SiWO5 (Amm2)

SiWO5 was derived from SnWO5 (Pmn21; itself made from Ta2O5 by substitution) by replacing Sn by Si.

Method
VASP relaxed the cell in PBEsol, with PBE PAW potentials (O, Si, W_sv), a 520 eV cutoff, Gaussian smearing of 0.1 eV. A copy was also relaxed with the machine-learned potential PET-OMat-S.

Computing times, on virtual CPUs of a shared server
Method | k-points | One run
PBEsol (VASP) | 8×8×3 | 2.8 min on 2 CPUs
PET-OMat-S | n/a | under 1 s on 1 CPU
One run is the wall time to compute the 14-atom cell from scratch, at fixed geometry with those k-points, plus any analysis of its bands, orbitals and charges, which differs between methods.

A machine-learned potential finds that this structure, once disturbed, distorts and gains at least 116 meV per atom. The density of states is a broadened average over interpolated bands, and can be 20% or more from the value at the Fermi level itself.

Structure
data_SiWO5
_symmetry_space_group_name_H-M 'Amm2'
_symmetry_Int_Tables_number 38
_cell_length_a 3.652
_cell_length_b 3.67
_cell_length_c 11.985
_cell_angle_alpha 90
_cell_angle_beta 90
_cell_angle_gamma 90
loop_
_atom_site_label
_atom_site_fract_x
_atom_site_fract_y
_atom_site_fract_z
O1 0 0 0.6907
O2 0 0 0.3199
O3 0.5 0 0.8477
O4 0.5 0 0.1484
O5 0 0 0.9956
Si1 0 0 0.8512
W1 0 0 0.1465

Properties
Method | Formation energy (eV/atom) | Volume per atom (Å³) | Density of states within 0.4 eV of E_F (states/eV per atom)
PBEsol | −2.144 | 11.47 | 0.16
PET-OMat-S | n/a | 11.95 | n/a

It has no band gap in PBEsol, and the states at the Fermi level are mainly O p and W d.

Stability
At 0 K, PET-OMat-S finds it unstable, with imaginary vibration at the zone centre (down to 41i cm⁻¹).